Relaxed structures: Ti2O

In Ti2O, every Ti atom was replaced by Ge, Ag or Sn. Each began in the structure of Ti2O, and the atoms and the lattice relaxed within its symmetry.

Ge2O (P-3m1), unstable to distortion according to a learned potential, relaxed in PBEsol (our DFT code):
{"group": "P-3m1", "cell": {"a": 2.906, "c": 5.778}, "sites": [["Ge", "2d", "1/3", "2/3", 0.7303], ["O", "1a", 0, 0, 0]]}

Ge2O (P-3m1), unstable to distortion according to a learned potential, relaxed in LDA (Quantum ESPRESSO):
{"group": "P-3m1", "cell": {"a": 2.879, "c": 5.746}, "sites": [["Ge", "2d", "1/3", "2/3", 0.7308], ["O", "1a", 0, 0, 0]]}

Ge2O (P-3m1), unstable to distortion according to a learned potential, relaxed in PBE (CP2K):
{"group": "P-3m1", "cell": {"a": 2.988, "c": 5.926}, "sites": [["Ge", "2d", "1/3", "2/3", 0.7348], ["O", "1a", 0, 0, 0]]}

Sn2O (P-3m1), unstable to distortion according to a learned potential, relaxed in PBEsol (our DFT code):
{"group": "P-3m1", "cell": {"a": 3.208, "c": 6.347}, "sites": [["O", "1a", 0, 0, 0], ["Sn", "2d", "1/3", "2/3", 0.7405]]}

Sn2O (P-3m1), unstable to distortion according to a learned potential, relaxed in LDA (Quantum ESPRESSO):
{"group": "P-3m1", "cell": {"a": 3.174, "c": 6.326}, "sites": [["O", "1a", 0, 0, 0], ["Sn", "2d", "1/3", "2/3", 0.7414]]}

Sn2O (P-3m1), unstable to distortion according to a learned potential, relaxed in PBE (CP2K):
{"group": "P-3m1", "cell": {"a": 3.305, "c": 6.55}, "sites": [["O", "1a", 0, 0, 0], ["Sn", "2d", "1/3", "2/3", 0.7451]]}

Ag2O (P-3m1), held on the lattice of Ti2O, relaxed in PBEsol (our DFT code):
{"group": "P-3m1", "cell": {"a": 2.953, "c": 4.723}, "sites": [["Ag", "2d", "1/3", "2/3", 0.7065], ["O", "1a", 0, 0, 0]]}

Ag2O (P-3m1), held on the lattice of Ti2O, relaxed in LDA (Quantum ESPRESSO):
{"group": "P-3m1", "cell": {"a": 2.932, "c": 4.671}, "sites": [["Ag", "2d", "1/3", "2/3", 0.7063], ["O", "1a", 0, 0, 0]]}
